Relaxed structures: Ti

Biaxial strain was applied to pure Ti in the (0001) plane. Positive strain is tensile. The atoms and the rest of the lattice relaxed, so that the only stress is the imposed one.

Ti (P6/mmm), relaxed in optB88-vdW (VASP):
{"group": "P6/mmm", "cell": {"a": 4.545, "c": 2.816}, "sites": [["Ti", "1a", 0, 0, 0], ["Ti", "2d", "1/3", "2/3", 0.5]]}

Ti (P6/mmm), -0.5% biaxial strain in the (0001) plane, relaxed in PBEsol (our DFT code):
{"group": "P6/mmm", "cell": {"a": 4.492, "c": 2.806}, "sites": [["Ti", "1a", 0, 0, 0], ["Ti", "2d", "1/3", "2/3", 0.5]]}

Ti (P6/mmm), -0.5% biaxial strain in the (0001) plane, relaxed in r2SCAN (our DFT code):
{"group": "P6/mmm", "cell": {"a": 4.543, "c": 2.831}, "sites": [["Ti", "1a", 0, 0, 0], ["Ti", "2d", "1/3", "2/3", 0.5]]}

Ti (P6/mmm), -1% biaxial strain in the (0001) plane, relaxed in PBEsol (our DFT code):
{"group": "P6/mmm", "cell": {"a": 4.469, "c": 2.813}, "sites": [["Ti", "1a", 0, 0, 0], ["Ti", "2d", "1/3", "2/3", 0.5]]}

Ti (P6/mmm), -1.5% biaxial strain in the (0001) plane, relaxed in PBEsol (our DFT code):
{"group": "P6/mmm", "cell": {"a": 4.447, "c": 2.82}, "sites": [["Ti", "1a", 0, 0, 0], ["Ti", "2d", "1/3", "2/3", 0.5]]}

Ti (P6/mmm), -1.5% biaxial strain in the (0001) plane, relaxed in optB88-vdW (VASP):
{"group": "P6/mmm", "cell": {"a": 4.477, "c": 2.838}, "sites": [["Ti", "1a", 0, 0, 0], ["Ti", "2d", "1/3", "2/3", 0.5]]}

Ti (P6/mmm), -1.5% biaxial strain in the (0001) plane, other dimensions held, relaxed in PBEsol (our DFT code):
{"group": "P6/mmm", "cell": {"a": 4.447, "c": 2.8}, "sites": [["Ti", "1a", 0, 0, 0], ["Ti", "2d", "1/3", "2/3", 0.5]]}
